Relaxed structures: Mn3AlTe6

Hydrostatic pressure was applied to Mn3AlTe6. The atoms and the lattice relaxed at each pressure.

Mn3AlTe6 (Pm), at 1.5 GPa, spin-polarized, relaxed in PBEsol (Quantum ESPRESSO):
{"group": "Pm", "cell": {"a": 6.785, "b": 3.909, "c": 9.459, "beta": 101.37}, "sites": [["Al", "1b", 0.9871, 0.5, 0.4336], ["Mn", "1a", 0.9025, 0, 0.6947], ["Mn", "1a", 0.9999, 0, 0.9969], ["Mn", "1b", 0.4984, 0.5, 0.0177], ["Te", "1a", 0.2195, 0, 0.5403], ["Te", "1a", 0.3672, 0, 0.1661], ["Te", "1a", 0.6146, 0, 0.8564], ["Te", "1b", 0.1312, 0.5, 0.8486], ["Te", "1b", 0.6715, 0.5, 0.5439], ["Te", "1b", 0.8834, 0.5, 0.1522]]}

Mn3AlTe6 (Pm), at 3 GPa, spin-polarized, relaxed in PBEsol (Quantum ESPRESSO):
{"group": "Pm", "cell": {"a": 6.719, "b": 3.874, "c": 9.313, "beta": 101.92}, "sites": [["Al", "1b", 0.9845, 0.5, 0.4364], ["Mn", "1a", 0.0035, 0, 0.997], ["Mn", "1a", 0.8994, 0, 0.6912], ["Mn", "1b", 0.4985, 0.5, 0.0192], ["Te", "1a", 0.2232, 0, 0.5407], ["Te", "1a", 0.373, 0, 0.1728], ["Te", "1a", 0.6135, 0, 0.8558], ["Te", "1b", 0.1325, 0.5, 0.8472], ["Te", "1b", 0.6613, 0.5, 0.5382], ["Te", "1b", 0.8858, 0.5, 0.1519]]}

Mn3AlTe6 (Pm), at 4.5 GPa, spin-polarized, relaxed in PBEsol (Quantum ESPRESSO):
{"group": "Pm", "cell": {"a": 6.669, "b": 3.84, "c": 9.19, "beta": 102.41}, "sites": [["Al", "1b", 0.9809, 0.5, 0.4389], ["Mn", "1a", 0.0073, 0, 0.9971], ["Mn", "1a", 0.897, 0, 0.6886], ["Mn", "1b", 0.4988, 0.5, 0.02], ["Te", "1a", 0.2252, 0, 0.5407], ["Te", "1a", 0.3786, 0, 0.1783], ["Te", "1a", 0.6133, 0, 0.8552], ["Te", "1b", 0.1339, 0.5, 0.8457], ["Te", "1b", 0.6524, 0.5, 0.5342], ["Te", "1b", 0.8878, 0.5, 0.1517]]}
